Relaxed structures: Zr3HfO8

Shear strain was applied to Zr3HfO8 between [100] and [010]. The strain is the decrease of the right angle between them, in hundredths of a radian. Indices refer to the conventional cell of the ordered crystal (Pmm2). On the tetragonal axes of the simpler crystal in which Hf and Zr aren't told apart, [010] is of the type <100> and [100] is of the type <100>. Only the atoms relaxed in the strained cells.

Zr3HfO8 (Pmm2), +1.5% shear strain between [100] and [010], relaxed in PBEsol (VASP):
{"group": "P2", "cell": {"a": 3.579, "b": 5.164, "c": 7.156, "beta": 90.86}, "sites": [["Hf", "1c", 0.5, 0.4988, 0], ["O", "1a", 0, 0.3005, 0], ["O", "1a", 0, 0.7956, 0], ["O", "1b", 0, 0.2971, 0.5], ["O", "1b", 0, 0.7977, 0.5], ["O", "2e", 0.4997, 0.7012, 0.7516], ["O", "2e", 0.4999, 0.2034, 0.7527], ["Zr", "1d", 0.5, 0.501, 0.5], ["Zr", "2e", 0, 0, 0.751]]}

Zr3HfO8 (Pmm2), +1.5% shear strain between [100] and [010], relaxed in r2SCAN (VASP):
{"group": "P2", "cell": {"a": 3.593, "b": 5.21, "c": 7.182, "beta": 90.86}, "sites": [["Hf", "1c", 0.5, 0.4989, 0], ["O", "1a", 0, 0.3058, 0], ["O", "1a", 0, 0.8004, 0], ["O", "1b", 0, 0.3008, 0.5], ["O", "1b", 0, 0.8013, 0.5], ["O", "2e", 0.4996, 0.6967, 0.752], ["O", "2e", 0.4999, 0.1992, 0.753], ["Zr", "1d", 0.5, 0.5009, 0.5], ["Zr", "2e", 0.0001, 0, 0.751]]}

Zr3HfO8 (Pmm2), +3% shear strain between [100] and [010], relaxed in PBEsol (VASP):
{"group": "P2", "cell": {"a": 3.579, "b": 5.164, "c": 7.156, "beta": 91.72}, "sites": [["Hf", "1c", 0.5, 0.4988, 0], ["O", "1a", 0, 0.3008, 0], ["O", "1a", 0, 0.7959, 0], ["O", "1b", 0, 0.2975, 0.5], ["O", "1b", 0, 0.7981, 0.5], ["O", "2e", 0.4993, 0.7009, 0.7516], ["O", "2e", 0.4998, 0.203, 0.7528], ["Zr", "1d", 0.5, 0.5011, 0.5], ["Zr", "2e", 0.0001, 0, 0.751]]}

Zr3HfO8 (Pmm2), +3% shear strain between [100] and [010], relaxed in r2SCAN (VASP):
{"group": "P2", "cell": {"a": 3.593, "b": 5.21, "c": 7.183, "beta": 91.72}, "sites": [["Hf", "1c", 0.5, 0.4988, 0], ["O", "1a", 0, 0.3061, 0], ["O", "1a", 0, 0.8007, 0], ["O", "1b", 0, 0.3011, 0.5], ["O", "1b", 0, 0.8016, 0.5], ["O", "2e", 0.4992, 0.6964, 0.752], ["O", "2e", 0.4999, 0.1989, 0.753], ["Zr", "1d", 0.5, 0.5009, 0.5], ["Zr", "2e", 0.0003, 0, 0.751]]}

Zr3HfO8 (Pmm2), +4.5% shear strain between [100] and [010], relaxed in PBEsol (VASP):
{"group": "P2", "cell": {"a": 3.58, "b": 5.164, "c": 7.157, "beta": 92.58}, "sites": [["Hf", "1c", 0.5, 0.4988, 0], ["O", "1a", 0, 0.3013, 0], ["O", "1a", 0, 0.7964, 0], ["O", "1b", 0, 0.2981, 0.5], ["O", "1b", 0, 0.7987, 0.5], ["O", "2e", 0.499, 0.7003, 0.7516], ["O", "2e", 0.4997, 0.2025, 0.7528], ["Zr", "1d", 0.5, 0.5011, 0.5], ["Zr", "2e", 0.0001, 0, 0.751]]}

Zr3HfO8 (Pmm2), +4.5% shear strain between [100] and [010], relaxed in r2SCAN (VASP):
{"group": "P2", "cell": {"a": 3.593, "b": 5.21, "c": 7.184, "beta": 92.58}, "sites": [["Hf", "1c", 0.5, 0.4988, 0], ["O", "1a", 0, 0.3066, 0], ["O", "1a", 0, 0.8011, 0], ["O", "1b", 0, 0.3017, 0.5], ["O", "1b", 0, 0.8021, 0.5], ["O", "2e", 0.4988, 0.6959, 0.752], ["O", "2e", 0.4998, 0.1984, 0.753], ["Zr", "1d", 0.5, 0.5009, 0.5], ["Zr", "2e", 0.0004, 0, 0.751]]}
